Relaxed structures: KLaSiS4

Biaxial strain was applied to KLaSiS4 in the (001) plane. Positive strain is tensile. Indices refer to the conventional cell of the ordered crystal (P21/m). The atoms and the rest of the lattice relaxed, so that the only stress is the imposed one.

KLaSiS4 (P21/m), relaxed in vdW-DF-C09 (SIESTA):
{"group": "P2_1/m", "cell": {"a": 6.446, "b": 6.486, "c": 8.605, "beta": 108.37}, "sites": [["K", "2e", 0.2808, 0.75, 0.0715], ["La", "2e", 0.2307, 0.75, 0.5489], ["S", "2e", 0.3829, 0.25, 0.5619], ["S", "2e", 0.4051, 0.25, 0.1511], ["S", "4f", 0.0164, 0.0081, 0.7396], ["Si", "2e", 0.2021, 0.25, 0.3023]]}

KLaSiS4 (P21/m), -1.2% biaxial strain in the (001) plane, relaxed in r2SCAN (VASP):
{"group": "P2_1/m", "cell": {"a": 6.532, "b": 6.538, "c": 8.783, "beta": 107.13}, "sites": [["K", "2e", 0.2776, 0.75, 0.0668], ["La", "2e", 0.2318, 0.75, 0.5507], ["S", "2e", 0.3869, 0.25, 0.5582], ["S", "2e", 0.4098, 0.25, 0.1626], ["S", "4f", 0.0002, 0.5032, 0.2711], ["Si", "2e", 0.2107, 0.25, 0.3109]]}

KLaSiS4 (P21/m), -1.2% biaxial strain in the (001) plane, relaxed in PBEsol (VASP):
{"group": "P2_1/m", "cell": {"a": 6.427, "b": 6.426, "c": 8.765, "beta": 107.29}, "sites": [["K", "2e", 0.2768, 0.75, 0.0673], ["La", "2e", 0.2311, 0.75, 0.5494], ["S", "2e", 0.3845, 0.25, 0.5594], ["S", "2e", 0.4109, 0.25, 0.1619], ["S", "4f", 0.0068, 0.0076, 0.7299], ["Si", "2e", 0.208, 0.25, 0.3101]]}

KLaSiS4 (P21/m), -1.2% biaxial strain in the (001) plane, relaxed in vdW-DF-C09 (SIESTA):
{"group": "P2_1/m", "cell": {"a": 6.37, "b": 6.409, "c": 8.688, "beta": 108.55}, "sites": [["K", "2e", 0.2843, 0.75, 0.0734], ["La", "2e", 0.228, 0.75, 0.5467], ["S", "2e", 0.3777, 0.25, 0.5585], ["S", "2e", 0.4074, 0.25, 0.1527], ["S", "4f", 0.0215, 0.0102, 0.7423], ["Si", "2e", 0.1992, 0.25, 0.2994]]}

KLaSiS4 (P21/m), +1.2% biaxial strain in the (001) plane, relaxed in r2SCAN (VASP):
{"group": "P2_1/m", "cell": {"a": 6.69, "b": 6.697, "c": 8.648, "beta": 107.08}, "sites": [["K", "2e", 0.2724, 0.75, 0.0656], ["La", "2e", 0.2342, 0.75, 0.5537], ["S", "2e", 0.3968, 0.25, 0.5641], ["S", "2e", 0.4076, 0.25, 0.1617], ["S", "4f", 0.0091, 0.0021, 0.2757], ["Si", "2e", 0.2167, 0.25, 0.3161]]}

KLaSiS4 (P21/m), +1.2% biaxial strain in the (001) plane, relaxed in PBEsol (VASP):
{"group": "P2_1/m", "cell": {"a": 6.583, "b": 6.582, "c": 8.624, "beta": 107.17}, "sites": [["K", "2e", 0.271, 0.75, 0.0657], ["La", "2e", 0.2343, 0.75, 0.5531], ["S", "2e", 0.395, 0.25, 0.5658], ["S", "2e", 0.4077, 0.25, 0.1606], ["S", "4f", 0.0025, 0.5024, 0.2752], ["Si", "2e", 0.214, 0.25, 0.3157]]}

KLaSiS4 (P21/m), +1.2% biaxial strain in the (001) plane, relaxed in vdW-DF-C09 (SIESTA):
{"group": "P2_1/m", "cell": {"a": 6.523, "b": 6.564, "c": 8.528, "beta": 108.24}, "sites": [["K", "2e", 0.2779, 0.75, 0.0699], ["La", "2e", 0.233, 0.75, 0.5509], ["S", "2e", 0.3875, 0.25, 0.5652], ["S", "2e", 0.4031, 0.25, 0.1498], ["S", "4f", 0.0118, 0.0059, 0.7371], ["Si", "2e", 0.2047, 0.25, 0.3049]]}

KLaSiS4 (P21/m), +2.4% biaxial strain in the (001) plane, relaxed in r2SCAN (VASP):
{"group": "P2_1/m", "cell": {"a": 6.77, "b": 6.776, "c": 8.593, "beta": 107.15}, "sites": [["K", "2e", 0.2697, 0.75, 0.0651], ["La", "2e", 0.2346, 0.75, 0.5548], ["S", "2e", 0.4018, 0.25, 0.5668], ["S", "2e", 0.4071, 0.25, 0.1616], ["S", "4f", 0.0134, 0.0049, 0.2779], ["Si", "2e", 0.2199, 0.25, 0.3185]]}

KLaSiS4 (P21/m), +2.4% biaxial strain in the (001) plane, relaxed in PBEsol (VASP):
{"group": "P2_1/m", "cell": {"a": 6.661, "b": 6.66, "c": 8.565, "beta": 107.22}, "sites": [["K", "2e", 0.2684, 0.75, 0.0652], ["La", "2e", 0.235, 0.75, 0.5545], ["S", "2e", 0.4002, 0.25, 0.5687], ["S", "2e", 0.4068, 0.25, 0.1604], ["S", "4f", 0.0068, 0.0004, 0.2774], ["Si", "2e", 0.2171, 0.25, 0.3183]]}

KLaSiS4 (P21/m), +2.4% biaxial strain in the (001) plane, relaxed in vdW-DF-C09 (SIESTA):
{"group": "P2_1/m", "cell": {"a": 6.6, "b": 6.642, "c": 8.457, "beta": 108.14}, "sites": [["K", "2e", 0.275, 0.75, 0.0685], ["La", "2e", 0.2349, 0.75, 0.5528], ["S", "2e", 0.3921, 0.25, 0.5682], ["S", "2e", 0.4014, 0.25, 0.1487], ["S", "4f", 0.0072, 0.0035, 0.7347], ["Si", "2e", 0.2074, 0.25, 0.3075]]}

KLaSiS4 (P21/m), +2.4% biaxial strain in the (001) plane, other dimensions held, relaxed in r2SCAN (VASP):
{"group": "P2_1/m", "cell": {"a": 6.77, "b": 6.776, "c": 8.728, "beta": 107.49}, "sites": [["K", "2e", 0.2678, 0.75, 0.0658], ["La", "2e", 0.2349, 0.75, 0.5542], ["S", "2e", 0.4023, 0.25, 0.5654], ["S", "2e", 0.4049, 0.25, 0.1654], ["S", "4f", 0.0121, 0.0047, 0.2801], ["Si", "2e", 0.2187, 0.25, 0.3202]]}

KLaSiS4 (P21/m), +2.4% biaxial strain in the (001) plane, other dimensions held, relaxed in PBEsol (VASP):
{"group": "P2_1/m", "cell": {"a": 6.661, "b": 6.66, "c": 8.707, "beta": 107.61}, "sites": [["K", "2e", 0.2663, 0.75, 0.066], ["La", "2e", 0.2349, 0.75, 0.5539], ["S", "2e", 0.401, 0.25, 0.5671], ["S", "2e", 0.4045, 0.25, 0.1643], ["S", "4f", 0.0054, 0.0002, 0.2797], ["Si", "2e", 0.2159, 0.25, 0.32]]}

KLaSiS4 (P21/m), +2.4% biaxial strain in the (001) plane, other dimensions held, relaxed in vdW-DF-C09 (SIESTA):
{"group": "P2_1/m", "cell": {"a": 6.601, "b": 6.642, "c": 8.626, "beta": 108.77}, "sites": [["K", "2e", 0.274, 0.75, 0.0688], ["La", "2e", 0.2345, 0.75, 0.552], ["S", "2e", 0.3933, 0.25, 0.5663], ["S", "2e", 0.398, 0.25, 0.1533], ["S", "4f", 0.0097, 0.0037, 0.7324], ["Si", "2e", 0.2055, 0.25, 0.3094]]}
